Relaxed structures: BeCl2

The amount of Te in BeCl2 was varied, by putting it in place of one Cl atom in cells of 30, 12 and 6 atoms. In each cell the atoms and the lattice relaxed.

Te substituting for Cl in BeCl2 (Ibam), 5% Te, spin-polarized, relaxed in r2SCAN+D3(BJ) (VASP):
30
Lattice="-7.749 -4.8178 -2.6178 -7.9129 5.0763 -2.6159 2.6917 -4.992 -7.8494" pbc="T T T"
Cl -6.659 -5.93 -10.462
Cl -8.84 -3.718 -10.463
Cl -6.425 -0.853 -10.463
Be -5.26 0.185 -9.167
Be -2.487 -4.993 -9.109
Be -7.76 -4.82 -9.15
Cl -4.092 -0.951 -7.955
Cl -8.847 -5.925 -7.851
Cl -6.674 -3.71 -7.854
Cl -3.509 -6.161 -7.788
Cl -1.381 -3.877 -7.803
Cl -9.293 -0.971 -7.782
Cl -6.3 1.225 -7.776
Be -5.146 0.068 -6.563
Be -2.469 -4.988 -6.512
Be -7.795 -4.777 -6.547
Be -10.441 0.135 -6.536
Cl -3.612 -3.878 -5.251
Cl -8.904 -3.642 -5.281
Cl -6.169 -1.149 -5.311
Cl -4.008 1.103 -5.253
Cl -6.717 -5.84 -5.21
Cl -11.555 -0.946 -5.215
Cl -9.37 1.258 -5.234
Be -5.146 -0.002 -3.97
Be -7.828 -4.711 -3.937
Be -10.458 0.17 -3.921
Cl -6.719 -3.609 -2.644
Cl -4.069 -1.064 -2.604
Te -6.62 1.369 -2.633

Te substituting for Cl in BeCl2 (Ibam), 5% Te, spin-polarized, relaxed in rev-vdW-DF2 (VASP):
30
Lattice="-7.7117 -4.8159 -2.629 -7.8667 5.0627 -2.6296 2.6715 -4.9802 -7.8796" pbc="T T T"
Cl -6.603 -5.923 -10.509
Cl -8.799 -3.708 -10.505
Cl -6.406 -0.86 -10.505
Be -7.716 -4.816 -9.187
Be -5.234 0.181 -9.204
Be -2.487 -4.983 -9.148
Cl -4.064 -0.961 -7.985
Cl -11.693 -3.711 -7.902
Cl -6.628 -3.705 -7.882
Cl -3.51 -6.154 -7.817
Cl -1.378 -3.857 -7.837
Cl -9.235 -0.978 -7.821
Cl -6.277 1.229 -7.809
Be -7.755 -4.781 -6.573
Be -10.386 0.129 -6.568
Be -5.123 0.066 -6.589
Be -2.465 -4.975 -6.54
Cl -3.61 -3.863 -5.27
Cl -8.869 -3.641 -5.303
Cl -6.152 -1.155 -5.334
Cl -1.096 -1.114 -5.259
Cl -9.308 1.257 -5.262
Cl -6.676 -5.851 -5.231
Cl -11.498 -0.958 -5.237
Be -7.79 -4.714 -3.953
Be -5.126 -0.005 -3.985
Be -10.396 0.166 -3.942
Cl -6.674 -3.611 -2.655
Cl -4.043 -1.073 -2.615
Te -6.604 1.367 -2.646

Te substituting for Cl in BeCl2 (Ibam), 12.5% Te, spin-polarized, relaxed in r2SCAN+D3(BJ) (VASP):
12
Lattice="2.4077 5.0306 2.6534 2.8851 -5.2724 2.6396 5.2695 -0.2569 -5.2698" pbc="T T T"
Be 5.291 -0.265 -3.94
Cl 6.435 -1.381 -2.656
Cl 4.242 0.824 -2.588
Cl 6.547 3.694 -2.554
Be 5.352 -0.3 -1.316
Cl 4.291 -1.472 -0.043
Cl 6.462 0.764 -0.007
Cl 1.133 1.057 0.018
Be 5.285 -0.28 1.294
Te 3.878 1.196 2.601
Cl 6.329 -1.332 2.678
Be 5.244 -0.225 4.012

Te substituting for Cl in BeCl2 (Ibam), 12.5% Te, spin-polarized, relaxed in rev-vdW-DF2 (VASP):
12
Lattice="2.4004 5.0154 2.6636 2.8427 -5.2424 2.6538 5.2108 -0.2384 -5.2847" pbc="T T T"
Be 5.235 -0.238 -3.952
Cl 6.392 -1.356 -2.662
Cl 4.186 0.856 -2.591
Cl 6.474 3.697 -2.55
Be 5.297 -0.275 -1.314
Cl 4.239 -1.468 -0.046
Cl 6.404 0.79 0.006
Cl 1.137 1.062 0.009
Be 5.228 -0.274 1.307
Te 3.819 1.203 2.616
Cl 6.28 -1.333 2.693
Be 5.19 -0.216 4.028

Te substituting for Cl in BeCl2 (Ibam), 25% Te, spin-polarized, relaxed in r2SCAN+D3(BJ) (VASP):
6
Lattice="5.3996 -0.3912 0 0 0 -5.3467 -3.071 5.4543 2.6733" pbc="T T T"
Te 4.045 1.044 -2.673
Cl 1.3 3.867 -2.673
Be -3.044 5.423 -1.366
Cl 1.239 0.946 0
Cl -1.981 4.332 0
Be -3.044 5.423 1.366

Te substituting for Cl in BeCl2 (Ibam), 25% Te, spin-polarized, relaxed in rev-vdW-DF2 (VASP):
6
Lattice="5.3249 -0.3907 0 0 0 -5.37 -3.03 5.4289 2.685" pbc="T T T"
Te 3.963 1.042 -2.685
Cl 1.268 3.832 -2.685
Be -3.006 5.398 -1.37
Cl 1.234 0.957 0
Cl -1.923 4.308 0
Be -3.006 5.398 1.37
